Computed properties of Co3GaSnS2 (R-3m)

The starting structure is that of Co3InSnS2 (R-3m), with In replaced by Ga.

VASP relaxed the cell in PBEsol, with PBE PAW potentials (S, Co, Ga_d, Sn_d), a 450 eV cutoff, Gaussian smearing of 0.02 eV. That geometry also served for the hybrid HSE06 (VASP) and MS2 (GPAW). A copy was also relaxed with the machine-learned potential PET-OMat-S.

Computing times, on virtual CPUs of a shared server
Method | k-points | One run
PBEsol (VASP) | 6×6×6 | not given
MS2 (GPAW) | 6×6×6 | 3 min on 2 CPUs
HSE06 (VASP) | 3×3×3 | not given
PET-OMat-S | n/a | under 1 s on 1 CPU
One run is the wall time to compute the 7-atom cell from scratch, at fixed geometry with those k-points, plus any analysis of its bands, orbitals and charges, which differs between methods.

The HSE06 k-mesh misses a band edge, which was reached by a step of 0.28 eV along the PBEsol bands. The properties listed below are for a state with no moment on Co. The formation energy's elemental references include the S8 molecule.

data_Co3GaSnS2
_symmetry_space_group_name_H-M 'R-3m'
_symmetry_Int_Tables_number 166
_cell_length_a 5.199
_cell_length_b 5.199
_cell_length_c 12.755
_cell_angle_alpha 90
_cell_angle_beta 90
_cell_angle_gamma 120
loop_
_atom_site_label
_atom_site_fract_x
_atom_site_fract_y
_atom_site_fract_z
S1 0 0 0.2162
Co1 0 0.5 0
Ga1 0 0 0.5
Sn1 0 0 0

Property | Method and value
Band gap (eV) | PBEsol gives 0.00, HSE06 gives 0.65, MS2 gives 0.16
Formation energy (eV/atom) | PBEsol gives −0.454, PET-OMat-S gives −0.371
Volume per atom (Å³) | PBEsol gives 14.22, PET-OMat-S gives 14.87
Bulk modulus (GPa) | PET-OMat-S gives 108

It has no band gap in PBEsol.

At 0 K, PET-OMat-S finds no imaginary vibration in a supercell of 56 atoms.